AgMgBO3 (P63/mmc)

This crystal was derived from NaMgBO3 (C2/c) by replacing Na by Ag.

PBEsol: plane-wave DFT (VASP), gave the structure
PBE0@PBE: hybrid DFT (GPAW), at the PBEsol geometry
MACE-MPA-0: machine-learned potential, relaxed for itself
r2SCAN+rVV10: meta-GGA DFT (VASP), relaxed for itself

Computing times, on virtual CPUs of a shared Intel Xeon server
Method | k-points | One run
PBEsol (VASP) | 6×6×5 | not given
r2SCAN+rVV10 (VASP) | 6×6×5 | not given
PBE0@PBE (GPAW) | 3×3×3 | 1.7 min on 4 CPUs
MACE-MPA-0 | n/a | under 1 s on 1 CPU
One run is the wall time to compute the 12-atom cell from scratch, at fixed geometry with those k-points, plus any analysis of its bands, orbitals and charges, which differs between methods.

A machine-learned potential finds that this structure, once disturbed, distorts and gains at least 17 meV per atom. The PBE0@PBE k-mesh misses a band edge, which was reached by a step of 0.17 eV along the PBEsol bands.

The crystal is hexagonal (P63/mmc). Its primitive cell in extended XYZ format, in Å:
12
Lattice="2.5414 -4.4165 0.207 2.5414 4.4165 0.207 -0.4524 0 5.5529" pbc="T T T"
B 2.428 -1.472 1.595
B 2.202 1.472 4.372
O 1.005 0.779 4.274
O 2.428 -2.859 1.595
O 3.399 0.779 4.469
O 1.231 -0.779 1.498
O 2.202 2.859 4.372
O 3.625 -0.779 1.693
Ag 2.428 1.472 1.595
Ag 2.202 -1.472 4.372
Mg -0.226 0 2.776
Mg 0 0 0

At 0 K, PBEsol finds it unstable, with imaginary vibration at the zone centre (down to 238i cm⁻¹).

Property | PBEsol | PBE0@PBE | MACE-MPA-0 | r2SCAN+rVV10
Band gap (eV) | 0.56 | 3.14 | n/a | 1.22
Formation energy (eV/atom) | −1.953 | n/a | −2.032 | −2.167
Volume per atom (Å³) | 10.46 | n/a | 10.91 | 10.36
Mean static permittivity | 10.4 | n/a | n/a | n/a
Bulk modulus (GPa) | 127 | n/a | 115 | n/a
Harmonic-mean electron mass (m_e) | 0.334 | n/a | n/a | 0.361

In PBEsol the gap is indirect; the valence edge is mainly O p and Ag d; the conduction edge is mainly Ag s and O s.